Crystal record: AuSbS2 (R-3m)

This crystal was modelled from CuSbS2 (R-3m; itself made from MgS by substitution) by replacing Cu by Au.

Structure relaxed by PBEsol in the program VASP. Relaxed separately: the machine-learned potential PET-OMAD-S.

Computing times, on virtual CPUs of a shared server
Method | k-points | One run
PBEsol (VASP) | 11×11×11 | not given
MS2 (GPAW) | 11×11×11 | 13 min on 6 CPUs
HSE06 (VASP) | 6×6×6 | not given
PET-OMAD-S | n/a | under 1 s on 1 CPU
One run is the wall time to compute the 4-atom cell from scratch, at fixed geometry with those k-points, plus any analysis of its bands, orbitals and charges, which differs between methods.

A machine-learned potential finds that this structure, once disturbed, distorts and gains at least 156 meV per atom. The density of states is a broadened average over interpolated bands, and can be 20% or more from the value at the Fermi level itself. The formation energy's elemental references include the S8 molecule. The Fermi velocity is from interpolated bands, which at times puts it 10 to 20% too low.

The crystal is trigonal, R-3m (No. 166, hexagonal axes), with a = 3.926 Å, c = 17.827 Å. Its sites are S 6c (0, 0, 0.2553); Au 3a (0, 0, 0); Sb 3b (0, 0, 1/2).

Formation energy (eV/atom): PBEsol gives −0.047, PET-OMAD-S gives −0.055
Volume per atom (Å³): PBEsol gives 19.83, PET-OMAD-S gives 19.80
Bulk modulus (GPa): PET-OMAD-S gives 90
Density of states at E_F (states/eV per atom): PBEsol gives 0.30
Mean Fermi velocity (10⁵ m/s): PBEsol gives 7.3

It has no band gap in PBEsol.

At 0 K, PET-OMAD-S finds it unstable, with imaginary vibration in a supercell of 32 atoms (down to 113i cm⁻¹).